Relaxed structures: SiO2

Hydrostatic pressure was applied to SiO2. The atoms and the lattice relaxed at each pressure.

SiO2 (P3221), relaxed in vdW-DF2 (VASP):
{"group": "P3_221", "cell": {"a": 4.983, "c": 5.494}, "sites": [["O", "6c", 0.1441, 0.7313, 0.5486], ["Si", "3a", 0, 0.469, "1/3"]]}

SiO2 (P3221), relaxed in TPSS (VASP):
{"group": "P3_221", "cell": {"a": 5.066, "c": 5.547}, "sites": [["O", "6c", 0.1772, 0.7603, 0.5252], ["Si", "3a", 0, 0.4848, "1/3"]]}

SiO2 (P3221), at 1.5 GPa, relaxed in r2SCAN (VASP):
{"group": "P3_221", "cell": {"a": 4.86, "c": 5.372}, "sites": [["O", "6c", 0.1324, 0.7218, 0.5558], ["Si", "3a", 0, 0.4633, "1/3"]]}

SiO2 (P3221), at 1.5 GPa, relaxed in vdW-DF2 (VASP):
{"group": "P3_221", "cell": {"a": 4.922, "c": 5.448}, "sites": [["O", "6c", 0.1329, 0.7227, 0.5553], ["Si", "3a", 0, 0.4637, "1/3"]]}

SiO2 (P3221), at 1.5 GPa, relaxed in LDA (ABINIT):
{"group": "P3_221", "cell": {"a": 4.79, "c": 5.303}, "sites": [["O", "6c", 0.1241, 0.7156, 0.5607], ["Si", "3a", 0, 0.4594, "1/3"]]}

SiO2 (P3221), at 1.5 GPa, relaxed in TPSS (VASP):
{"group": "P3_221", "cell": {"a": 4.965, "c": 5.463}, "sites": [["O", "6c", 0.1491, 0.7358, 0.5452], ["Si", "3a", 0, 0.4717, "1/3"]]}

SiO2 (P3221), at 3 GPa, relaxed in r2SCAN (VASP):
{"group": "P3_221", "cell": {"a": 4.805, "c": 5.332}, "sites": [["O", "6c", 0.1229, 0.7151, 0.561], ["Si", "3a", 0, 0.4589, "1/3"]]}

SiO2 (P3221), at 3 GPa, relaxed in vdW-DF2 (VASP):
{"group": "P3_221", "cell": {"a": 4.87, "c": 5.409}, "sites": [["O", "6c", 0.1241, 0.7164, 0.5602], ["Si", "3a", 0, 0.4596, "1/3"]]}

SiO2 (P3221), at 3 GPa, relaxed in LDA (ABINIT):
{"group": "P3_221", "cell": {"a": 4.733, "c": 5.263}, "sites": [["O", "6c", 0.1144, 0.7089, 0.5657], ["Si", "3a", 0, 0.455, "1/3"]]}

SiO2 (P3221), at 3 GPa, relaxed in TPSS (VASP):
{"group": "P3_221", "cell": {"a": 4.893, "c": 5.405}, "sites": [["O", "6c", 0.1346, 0.7245, 0.5543], ["Si", "3a", 0, 0.465, "1/3"]]}

SiO2 (P3221), at 4.5 GPa, relaxed in r2SCAN (VASP):
{"group": "P3_221", "cell": {"a": 4.757, "c": 5.299}, "sites": [["O", "6c", 0.1151, 0.7097, 0.5649], ["Si", "3a", 0, 0.4554, "1/3"]]}

SiO2 (P3221), at 4.5 GPa, relaxed in PBEsol (VASP):
{"group": "P3_221", "cell": {"a": 4.762, "c": 5.308}, "sites": [["O", "6c", 0.1113, 0.7078, 0.567], ["Si", "3a", 0, 0.4545, "1/3"]]}

SiO2 (P3221), at 4.5 GPa, relaxed in vdW-DF2 (VASP):
{"group": "P3_221", "cell": {"a": 4.823, "c": 5.376}, "sites": [["O", "6c", 0.1167, 0.7112, 0.5639], ["Si", "3a", 0, 0.4562, "1/3"]]}

SiO2 (P3221), at 4.5 GPa, relaxed in LDA (ABINIT):
{"group": "P3_221", "cell": {"a": 4.684, "c": 5.233}, "sites": [["O", "6c", 0.1065, 0.7038, 0.5693], ["Si", "3a", 0, 0.4515, "1/3"]]}

SiO2 (P3221), at 4.5 GPa, relaxed in TPSS (VASP):
{"group": "P3_221", "cell": {"a": 4.83, "c": 5.358}, "sites": [["O", "6c", 0.1233, 0.7162, 0.5606], ["Si", "3a", 0, 0.4598, "1/3"]]}
